Relaxed structures: Nb3Au

In Nb3Au, one Nb atom in 24 was replaced by Zn or Ir. All runs used one cell of 32 atoms, in which the atoms and the lattice relaxed.

Zn substituting for Nb in Nb3Au (Pm-3n), 1 in 24, relaxed in r2SCAN:
{"group": "I-4m2", "cell": {"a": 10.409, "c": 10.433}, "sites": [["Au", "8i", 0, 0.2464, 0.3731], ["Au", "8i", 0, 0.2501, 0.8718], ["Nb", "2a", 0, 0, 0], ["Nb", "2b", 0, 0, 0.5], ["Nb", "2c", 0, 0.5, 0.25], ["Nb", "4e", 0, 0, 0.2494], ["Nb", "4f", 0, 0.5, 0.0079], ["Nb", "16j", 0.1239, 0.2527, 0.6247], ["Nb", "16j", 0.1261, 0.2515, 0.124], ["Zn", "2d", 0, 0.5, 0.75]]}

Zn substituting for Nb in Nb3Au (Pm-3n), 1 in 24, relaxed in PBEsol:
{"group": "I-4m2", "cell": {"a": 10.327, "c": 10.348}, "sites": [["Au", "8i", 0, 0.2467, 0.3734], ["Au", "8i", 0, 0.2506, 0.8722], ["Nb", "2a", 0, 0, 0], ["Nb", "2b", 0, 0, 0.5], ["Nb", "2c", 0, 0.5, 0.25], ["Nb", "4e", 0, 0, 0.2494], ["Nb", "4f", 0, 0.5, 0.0074], ["Nb", "16j", 0.1241, 0.2522, 0.6248], ["Nb", "16j", 0.126, 0.2513, 0.1242], ["Zn", "2d", 0, 0.5, 0.75]]}

Ir substituting for Nb in Nb3Au (Pm-3n), 1 in 24, relaxed in r2SCAN:
{"group": "I-4m2", "cell": {"a": 10.401, "c": 10.415}, "sites": [["Au", "8i", 0, 0.2438, 0.8765], ["Au", "8i", 0, 0.2444, 0.375], ["Ir", "2d", 0, 0.5, 0.75], ["Nb", "2a", 0, 0, 0], ["Nb", "2b", 0, 0, 0.5], ["Nb", "2c", 0, 0.5, 0.25], ["Nb", "4e", 0, 0, 0.2507], ["Nb", "4f", 0, 0.5, 0.0005], ["Nb", "16j", 0.1233, 0.2566, 0.6271], ["Nb", "16j", 0.1266, 0.2547, 0.1267]]}

Ir substituting for Nb in Nb3Au (Pm-3n), 1 in 24, relaxed in PBEsol:
{"group": "I-4m2", "cell": {"a": 10.317, "c": 10.335}, "sites": [["Au", "8i", 0, 0.2455, 0.8763], ["Au", "8i", 0, 0.246, 0.3753], ["Ir", "2d", 0, 0.5, 0.75], ["Nb", "2a", 0, 0, 0], ["Nb", "2b", 0, 0, 0.5], ["Nb", "2c", 0, 0.5, 0.25], ["Nb", "4e", 0, 0, 0.2507], ["Nb", "4f", 0, 0.5, 0.0005], ["Nb", "16j", 0.1237, 0.2555, 0.6271], ["Nb", "16j", 0.1263, 0.2534, 0.1266]]}
